Relaxed structures: KIBr6

One point defect at a time was put into KIBr6: I vacancy; Br-on-I antisite. The perfect cell has 40 atoms. Its lattice was held, and the atoms relaxed.

KIBr6 (C2/m), relaxed in HSE06:
{"group": "C2/m", "cell": {"a": 8.876, "b": 12.716, "c": 6.698, "beta": 114.75}, "sites": [["Br", "4i", 0.211, 0, 0.5387], ["Br", "8j", 0.1786, 0.3134, 0.8677], ["I", "2d", 0, 0.5, 0.5], ["K", "2a", 0, 0, 0]]}

KIBr6 (C2/m), relaxed in r2SCAN:
{"group": "C2/m", "cell": {"a": 8.619, "b": 12.122, "c": 6.45, "beta": 110.59}, "sites": [["Br", "4i", 0.2045, 0, 0.5576], ["Br", "8j", 0.1752, 0.3144, 0.8608], ["I", "2d", 0, 0.5, 0.5], ["K", "2a", 0, 0, 0]]}

A neutral Br-on-I antisite in KIBr6 (C2/m), 40-atom cell, relaxed in HSE06:
{"group": "C2/m", "cell": {"a": 24.288, "b": 12.716, "c": 13.169, "beta": 122.43}, "sites": [["Br", "2d", 0, 0.5, 0.5], ["Br", "4i", 0.0455, 0.5, 0.3647], ["Br", "4i", 0.0502, 0, 0.4375], ["Br", "4i", 0.1485, 0.5, 0.2423], ["Br", "4i", 0.1525, 0, 0.1634], ["Br", "4i", 0.2491, 0.5, 0.965], ["Br", "8j", 0.0088, 0.1857, 0.8502], ["Br", "8j", 0.0903, 0.312, 0.9529], ["Br", "8j", 0.1093, 0.3109, 0.647], ["Br", "8j", 0.1909, 0.1858, 0.748], ["Br", "8j", 0.2093, 0.1866, 0.4488], ["I", "4i", 0.1008, 0, 0.2996], ["I", "4i", 0.1995, 0.5, 0.1043], ["K", "2b", 0, 0.5, 0], ["K", "4i", 0.1, 0, 0.8009], ["K", "4i", 0.1968, 0.5, 0.5923]]}

A neutral Br-on-I antisite in KIBr6 (C2/m), 40-atom cell, relaxed in PBEsol:
{"group": "C2/m", "cell": {"a": 23.818, "b": 11.721, "c": 12.478, "beta": 120.85}, "sites": [["Br", "2a", 0, 0, 0], ["Br", "4i", 0.0477, 0, 0.8555], ["Br", "4i", 0.0499, 0.5, 0.9493], ["Br", "4i", 0.1478, 0, 0.7532], ["Br", "4i", 0.1517, 0.5, 0.6503], ["Br", "4i", 0.2496, 0, 0.4534], ["Br", "8j", 0.0052, 0.3181, 0.3466], ["Br", "8j", 0.0936, 0.1843, 0.4557], ["Br", "8j", 0.106, 0.186, 0.1449], ["Br", "8j", 0.194, 0.3179, 0.2512], ["Br", "8j", 0.206, 0.3173, 0.9454], ["I", "4i", 0.1004, 0.5, 0.7992], ["I", "4i", 0.1998, 0, 0.6047], ["K", "2c", 0, 0, 0.5], ["K", "4i", 0.0997, 0.5, 0.3003], ["K", "4i", 0.1973, 0, 0.0958]]}

A neutral Br-on-I antisite in KIBr6 (C2/m), 40-atom cell, relaxed in r2SCAN:
{"group": "C2/m", "cell": {"a": 24.157, "b": 12.122, "c": 12.45, "beta": 120.09}, "sites": [["Br", "2a", 0, 0, 0], ["Br", "4i", 0.045, 0, 0.2368], ["Br", "4i", 0.0521, 0.5, 0.1533], ["Br", "4i", 0.1496, 0.5, 0.6506], ["Br", "4i", 0.1503, 0, 0.5453], ["Br", "4i", 0.2474, 0, 0.043], ["Br", "8j", 0.0069, 0.3149, 0.6664], ["Br", "8j", 0.0925, 0.1867, 0.7296], ["Br", "8j", 0.1068, 0.1876, 0.0692], ["Br", "8j", 0.192, 0.3143, 0.1336], ["Br", "8j", 0.2073, 0.3145, 0.4687], ["I", "4i", 0.1004, 0.5, 0.4018], ["I", "4i", 0.2, 0, 0.795], ["K", "2c", 0, 0, 0.5], ["K", "4i", 0.0997, 0.5, 0.8985], ["K", "4i", 0.197, 0, 0.3004]]}
